Crystal record: C16H10ZnN4O2 (P-1)

C16H10ZnN4O2 was modelled from C16H10HgN4O2 (P-1) by replacing Hg by Zn.

How was it computed?
The geometry is from rVV10 (our DFT code, 420 eV cutoff) under symmetry constraints. Values from r2SCAN+D3(BJ) (our DFT code) follow a separate relaxation.

Computing times, on virtual CPUs of a shared AMD EPYC server
Method | k-points | One run
rVV10 (our DFT code) | 5×3×2 | 48 s on 1 CPU
r2SCAN+D3(BJ) (our DFT code) | 5×3×2 | 49 s on 1 CPU
HSE06+D3(BJ) (our DFT code) | 4×2×2 | 2.4 min on 1 CPU
One run is the wall time to compute the 33-atom cell from scratch, at fixed geometry with those k-points, plus any analysis of its bands, orbitals and charges, which differs between methods. Semilocal runs correct the energies, forces and stresses of HSE06+D3(BJ) (our DFT code) for a coarse k-mesh, and a single run's time leaves them out.

The cell's proportions changed by 38% as it relaxed. Relaxed with rVV10 (Quantum ESPRESSO) in place of rVV10 (our DFT code), this cell has proportions that differ by 8%, so its geometry is uncertain. The formation energy's elemental references include diamond-cubic C.

Where are the atoms?
Triclinic, P-1 (No. 2), with a = 4.002 Å, b = 8.179 Å, c = 10.350 Å, α = 78.0°, β = 80.6°, γ = 88.9°
H 2i (0.970, 0.092, 0.1088), 2i (0.527, 0.627, 0.0118), 2i (0.846, 0.394, 0.1386), 2i (0.052, 0.595, 0.6354), 2i (0.247, 0.351, 0.5317)
C 2i (0.184, 0.014, 0.2946), 2i (0.129, 0.000, 0.1622), 2i (0.450, 0.762, 0.1705), 2i (0.577, 0.627, 0.1120), 2i (0.752, 0.500, 0.1820), 2i (0.187, 0.493, 0.6886), 2i (0.295, 0.358, 0.6312), 2i (0.479, 0.229, 0.7003)
N 2i (0.602, 0.097, 0.6451), 2i (0.259, 0.881, 0.1027)
O 2i (0.046, 0.124, 0.3582)
Zn 1f (1/2, 0, 1/2)

What is known of its stability?
At 0 K, rVV10 finds it unstable, with imaginary vibration at the zone centre (down to 101i cm⁻¹).

What does the calculation predict?
Band gap (eV): rVV10 gives 2.29, r2SCAN+D3(BJ) gives 2.63
Formation energy (eV/atom): rVV10 gives −0.169, r2SCAN+D3(BJ) gives −0.139
Volume per atom (Å³): rVV10 gives 9.90, r2SCAN+D3(BJ) gives 9.71
Bulk modulus (GPa): rVV10 gives 19, r2SCAN+D3(BJ) gives 17

In rVV10 the valence edge is mainly C p; the conduction edge is mainly C p and N p.